Relaxed structures: Si3N4

Biaxial strain was applied to Si3N4 in the (0001) plane. Positive strain is tensile. The atoms and the rest of the lattice relaxed, so that the only stress is the imposed one.

Si3N4 (P63/m), -2% biaxial strain in the (0001) plane, relaxed in PBEsol (VASP):
{"group": "P6_3/m", "cell": {"a": 7.474, "c": 2.939}, "sites": [["N", "2d", "1/3", "2/3", 0.75], ["N", "6h", 0.0293, 0.3293, 0.25], ["Si", "6h", 0.1706, 0.4052, 0.75]]}

Si3N4 (P63/m), +2% biaxial strain in the (0001) plane, relaxed in PBEsol (VASP):
{"group": "P6_3/m", "cell": {"a": 7.78, "c": 2.889}, "sites": [["N", "2d", "1/3", "2/3", 0.75], ["N", "6h", 0.03, 0.3305, 0.25], ["Si", "6h", 0.1766, 0.4072, 0.75]]}

Si3N4 (P63/m), +2% biaxial strain in the (0001) plane, other dimensions held, relaxed in PBEsol (VASP):
{"group": "P6_3/m", "cell": {"a": 7.78, "c": 2.911}, "sites": [["N", "2d", "1/3", "2/3", 0.75], ["N", "6h", 0.0308, 0.3306, 0.25], ["Si", "6h", 0.1767, 0.4069, 0.75]]}
